Relaxed structures: Ba2TlTaO6

In Ba2TlTaO6, every Ta atom was replaced by V or Nb. Each began in the structure of Ba2TlTaO6, and the atoms and the lattice relaxed within its symmetry.

Ba2TlTaO6 (Fm-3m), relaxed in HSE06 (VASP):
{"group": "Fm-3m", "cell": {"a": 8.41}, "sites": [["Ba", "8c", 0.25, 0.25, 0.25], ["O", "24e", 0, 0, 0.2646], ["Ta", "4b", 0, 0, 0.5], ["Tl", "4a", 0, 0, 0]]}

Ba2TlTaO6 (Fm-3m), relaxed in PBEsol (VASP):
{"group": "Fm-3m", "cell": {"a": 8.4}, "sites": [["Ba", "8c", 0.25, 0.25, 0.25], ["O", "24e", 0, 0, 0.2644], ["Ta", "4b", 0, 0, 0.5], ["Tl", "4a", 0, 0, 0]]}

Ba2TlTaO6 (Fm-3m), relaxed in SCAN (VASP):
{"group": "Fm-3m", "cell": {"a": 8.42}, "sites": [["Ba", "8c", 0.25, 0.25, 0.25], ["O", "24e", 0, 0, 0.2649], ["Ta", "4b", 0, 0, 0.5], ["Tl", "4a", 0, 0, 0]]}

Ba2TlTaO6 (Fm-3m), relaxed in SCAN+rVV10 (VASP):
{"group": "Fm-3m", "cell": {"a": 8.403}, "sites": [["Ba", "8c", 0.25, 0.25, 0.25], ["O", "24e", 0, 0, 0.2647], ["Ta", "4b", 0, 0, 0.5], ["Tl", "4a", 0, 0, 0]]}

Ba2TlTaO6 (Fm-3m), relaxed in PBE0 (VASP):
{"group": "Fm-3m", "cell": {"a": 8.408}, "sites": [["Ba", "8c", 0.25, 0.25, 0.25], ["O", "24e", 0, 0, 0.2645], ["Ta", "4b", 0, 0, 0.5], ["Tl", "4a", 0, 0, 0]]}

Ba2TlVO6 (Fm-3m), unstable to distortion according to a learned potential, relaxed in PBEsol (VASP):
{"group": "Fm-3m", "cell": {"a": 8.198}, "sites": [["Ba", "8c", 0.25, 0.25, 0.25], ["O", "24e", 0, 0, 0.271], ["Tl", "4a", 0, 0, 0], ["V", "4b", 0, 0, 0.5]]}

Ba2TlVO6 (Fm-3m), unstable to distortion according to a learned potential, relaxed in r2SCAN (VASP):
{"group": "Fm-3m", "cell": {"a": 8.242}, "sites": [["Ba", "8c", 0.25, 0.25, 0.25], ["O", "24e", 0, 0, 0.2712], ["Tl", "4a", 0, 0, 0], ["V", "4b", 0, 0, 0.5]]}

Ba2TlVO6 (Fm-3m), unstable to distortion according to a learned potential, relaxed in SCAN (VASP):
{"group": "Fm-3m", "cell": {"a": 8.236}, "sites": [["Ba", "8c", 0.25, 0.25, 0.25], ["O", "24e", 0, 0, 0.2713], ["Tl", "4a", 0, 0, 0], ["V", "4b", 0, 0, 0.5]]}

Ba2TlVO6 (Fm-3m), unstable to distortion according to a learned potential, relaxed in SCAN+rVV10 (VASP):
{"group": "Fm-3m", "cell": {"a": 8.217}, "sites": [["Ba", "8c", 0.25, 0.25, 0.25], ["O", "24e", 0, 0, 0.2711], ["Tl", "4a", 0, 0, 0], ["V", "4b", 0, 0, 0.5]]}

Ba2TlVO6 (Fm-3m), unstable to distortion according to a learned potential, relaxed in PBE0 (VASP):
{"group": "Fm-3m", "cell": {"a": 8.201}, "sites": [["Ba", "8c", 0.25, 0.25, 0.25], ["O", "24e", 0, 0, 0.2715], ["Tl", "4a", 0, 0, 0], ["V", "4b", 0, 0, 0.5]]}

Ba2TlNbO6 (Fm-3m), unstable to distortion according to a learned potential, relaxed in SCAN (VASP):
{"group": "Fm-3m", "cell": {"a": 8.421}, "sites": [["Ba", "8c", 0.25, 0.25, 0.25], ["Nb", "4b", 0, 0, 0.5], ["O", "24e", 0, 0, 0.2649], ["Tl", "4a", 0, 0, 0]]}

Ba2TlNbO6 (Fm-3m), unstable to distortion according to a learned potential, relaxed in SCAN+rVV10 (VASP):
{"group": "Fm-3m", "cell": {"a": 8.404}, "sites": [["Ba", "8c", 0.25, 0.25, 0.25], ["Nb", "4b", 0, 0, 0.5], ["O", "24e", 0, 0, 0.2647], ["Tl", "4a", 0, 0, 0]]}

Ba2TlNbO6 (Fm-3m), unstable to distortion according to a learned potential, relaxed in PBE0 (VASP):
{"group": "Fm-3m", "cell": {"a": 8.397}, "sites": [["Ba", "8c", 0.25, 0.25, 0.25], ["Nb", "4b", 0, 0, 0.5], ["O", "24e", 0, 0, 0.265], ["Tl", "4a", 0, 0, 0]]}
